Relaxed structures: La2YLuO6

In La2YLuO6, every Y atom was replaced by Al or Sc. Each began in the structure of La2YLuO6, and the atoms and the lattice relaxed within its symmetry.

La2LuScO6 (Cm), relaxed in PBE (VASP):
{"group": "Cm", "cell": {"a": 13.074, "b": 3.768, "c": 6.512, "beta": 99.76}, "sites": [["La", "2a", 0.1039, 0.5, 0.6666], ["La", "2a", 0.1143, 0, 0.1719], ["Lu", "2a", 0.3521, 0, 0.9172], ["O", "2a", 0.01, 0, 0.464], ["O", "2a", 0.0194, 0.5, 0.9775], ["O", "2a", 0.1834, 0, 0.8552], ["O", "2a", 0.1879, 0.5, 0.3684], ["O", "2a", 0.3357, 0, 0.2522], ["O", "2a", 0.3435, 0.5, 0.7418], ["Sc", "2a", 0.3497, 0.5, 0.4184]]}

La2LuScO6 (Cm), held on the lattice of La2YLuO6, relaxed in PBE (VASP):
{"group": "Cm", "cell": {"a": 13.629, "b": 3.819, "c": 6.512, "beta": 117.83}, "sites": [["La", "2a", 0.3885, 0.5, 0.8877], ["La", "2a", 0.397, 0, 0.3915], ["Lu", "2a", 0.1341, 0.5, 0.9788], ["O", "2a", 0.001, 0, 0.673], ["O", "2a", 0.1577, 0.5, 0.6475], ["O", "2a", 0.1588, 0, 0.173], ["O", "2a", 0.3119, 0.5, 0.1514], ["O", "2a", 0.3123, 0, 0.6421], ["O", "2a", 0.4911, 0, 0.1392], ["Sc", "2a", 0.1477, 0, 0.4825]]}
